Relaxed structures: La2FeAlO6

Films of La2FeAlO6 with (11-20) faces were cut to different thicknesses. Each has the bulk's composition, and bare surfaces. The in-plane lattice was held at the bulk's, and all atoms relaxed.

La2FeAlO6 (R-3), spin-polarized, not the ground state, relaxed in PBE:
{"group": "R-3", "cell": {"a": 5.537, "c": 13.366}, "sites": [["Al", "3b", 0, 0, 0.5], ["Fe", "3a", 0, 0, 0], ["La", "6c", 0, 0, 0.2506], ["O", "18f", 0.0106, 0.4437, 0.2483]]}

The (11-20) surface of La2FeAlO6 (R-3), 5.5 Å film, spin-polarized, not the ground state, relaxed in PBE:
20
Lattice="5.4834 0 0 -0.1075 7.7919 0 0 0 18.2837" pbc="T T F"
O 0.964 3.872 6.779
O 4.226 7.766 6.845
La 5.374 1.935 7.675
La 5.376 5.87 7.66
O 2.796 1.899 7.947
Fe 2.442 3.891 7.925
O 2.602 5.892 7.948
Al 2.82 7.779 8.001
O 1.136 0.04 8.578
O 4.353 3.941 8.665
O 3.711 7.747 9.619
O 1.552 3.856 9.705
O 5.376 1.997 10.336
Al 5.244 3.909 10.283
O -0.021 5.795 10.336
Fe 0.246 0.005 10.359
La 2.798 1.961 10.609
La 2.688 5.818 10.623
O 3.838 3.922 11.439
O 1.724 0.024 11.505

The (11-20) surface of La2FeAlO6 (R-3), 8.3 Å film, spin-polarized, not the ground state, relaxed in PBE:
30
Lattice="5.4834 0 0 -0.1075 7.7919 0 0 0 21.0522" pbc="T T F"
O 0.852 3.9 6.764
O 4.267 7.782 6.841
La 5.377 1.934 7.728
La 5.322 5.85 7.742
O 2.724 1.91 7.785
Fe 2.433 3.889 7.792
O 2.661 5.876 7.84
Al 2.783 7.79 7.906
O 1.145 0.008 8.653
O 4.321 3.874 8.884
O 3.798 0.017 9.509
O 1.53 3.875 9.519
Fe 0 0 10.526
La 2.72 1.998 10.522
Al -0.054 3.896 10.526
O -0.075 5.809 10.49
La 2.656 5.794 10.531
O 5.451 1.983 10.562
O 3.846 3.917 11.533
O 1.578 7.775 11.543
O 1.054 3.918 12.168
O 4.231 7.784 12.399
Al 2.593 0.002 13.146
O 2.715 1.916 13.213
La 0.054 1.942 13.31
Fe 2.943 3.903 13.261
La -0.001 5.858 13.324
O 2.652 5.882 13.267
O 1.109 0.01 14.211
O 4.524 3.892 14.289

The (11-20) surface of La2FeAlO6 (R-3), 11.1 Å film, spin-polarized, not the ground state, relaxed in PBE:
40
Lattice="5.4834 0 0 -0.1075 7.7919 0 0 0 23.8207" pbc="T T F"
O 0.851 3.918 6.774
O 4.281 7.779 6.835
O 2.659 1.892 7.733
La 5.404 1.908 7.716
Fe 2.431 3.866 7.806
La 5.316 5.832 7.758
Al 2.904 0.004 7.902
O 2.723 5.862 7.884
O 1.062 7.768 8.685
O 4.317 3.772 8.892
O 3.814 0.089 9.492
O 1.531 3.881 9.533
O 5.33 5.795 10.403
La 2.701 1.97 10.543
Al 5.393 3.891 10.509
La 2.668 5.819 10.514
Fe -0.08 7.781 10.543
O 0.056 1.984 10.624
O 3.811 3.91 11.579
O 1.583 7.673 11.664
O 0.998 4.015 12.157
O 4.253 7.778 12.242
O 2.632 1.912 13.196
Al 2.778 0.005 13.311
La -0.013 1.926 13.278
Fe 2.66 3.907 13.278
La 5.395 5.869 13.307
O 2.733 5.893 13.418
O 1.157 0.015 14.288
O 4.357 3.807 14.329
O 3.855 0.124 14.928
O 1.518 3.92 15.136
Al 5.267 3.892 15.919
O 5.341 5.826 15.937
Fe 0.257 0.03 16.015
O 0.029 2.004 16.088
La 2.768 1.988 16.105
La 2.748 5.856 16.062
O 3.783 3.909 16.986
O 1.729 7.769 17.047
